Relaxed structures: GaAl2As3

In GaAl2As3, every As atom was replaced by P or Sb. Each began in the structure of GaAl2As3, and the atoms and the lattice relaxed within its symmetry.

GaAl2P3 (I-4m2), relaxed in PBE (GPAW):
{"group": "I-4m2", "cell": {"a": 3.909, "c": 16.538}, "sites": [["Al", "4e", 0, 0, 0.167], ["Ga", "2b", 0, 0, 0.5], ["P", "2c", 0, 0.5, 0.25], ["P", "4f", 0, 0.5, 0.5845]]}

GaAl2P3 (I-4m2), held on the lattice of GaAl2As3, relaxed in PBE (GPAW):
{"group": "I-4m2", "cell": {"a": 4.068, "c": 17.199}, "sites": [["Al", "4e", 0, 0, 0.167], ["Ga", "2b", 0, 0, 0.5], ["P", "2c", 0, 0.5, 0.25], ["P", "4f", 0, 0.5, 0.5846]]}

GaAl2P3 (I-4m2), held on the lattice of GaAl2As3, relaxed in r2SCAN (VASP):
{"group": "I-4m2", "cell": {"a": 4.016, "c": 16.997}, "sites": [["Al", "4e", 0, 0, 0.1666], ["Ga", "2b", 0, 0, 0.5], ["P", "2c", 0, 0.5, 0.25], ["P", "4f", 0, 0.5, 0.5837]]}
